Computed properties of CuCrF4 (Cmmm)

The starting structure is that of MnF2 (P4_2/mnm), with Mn replaced by equal parts of Cu and Cr in one ordered arrangement.

We optimised the atoms and lattice with plane-wave PBE in Quantum ESPRESSO, keeping the symmetry. For comparison we relaxed it with the machine-learned potential SevenNet-l3i5.

Computing times, on virtual CPUs of a shared server
Method | k-points | One run
PBE (Quantum ESPRESSO) | 7×7×11 | 4 min on 8 CPUs
SevenNet-l3i5 | n/a | under 1 s on 1 CPU
One run is the wall time to compute the 6-atom cell from scratch, at fixed geometry with those k-points, plus any analysis of its bands, orbitals and charges, which differs between methods.

The density of states is a broadened average over interpolated bands, and can be 20% or more from the value at the Fermi level itself. PBE often misses the gap of magnetic compounds like this one. The spins were started parallel, and another order may lie lower.

Formation energy (eV/atom): PBE gives −2.033
Spin moment per atom (μB): PBE gives 0.50
Volume per atom (Å³): PBE gives 12.81, SevenNet-l3i5 gives 13.18
Bulk modulus (GPa): SevenNet-l3i5 gives 53
Density of states at E_F (states/eV per atom): PBE gives 0.38
Highest phonon at Γ (cm⁻¹): SevenNet-l3i5 gives 473

It has no band gap in PBE, and the states at the Fermi level are mainly Cu d and Cr d.

At 0 K, local-orbital PBEsol in the program SIESTA finds no imaginary vibration at the zone centre.

The crystal is orthorhombic (Cmmm). Its primitive cell in fractional coordinates:
a, b, c = 4.984, 4.984, 3.105 Å; α, β, γ = 90°, 90°, 85.21°
F 0.2878 0.7122 0
F 0.8293 0.8293 0.5
F 0.7122 0.2878 0
F 0.1707 0.1707 0.5
Cr 0 0 0
Cu 0.5 0.5 0.5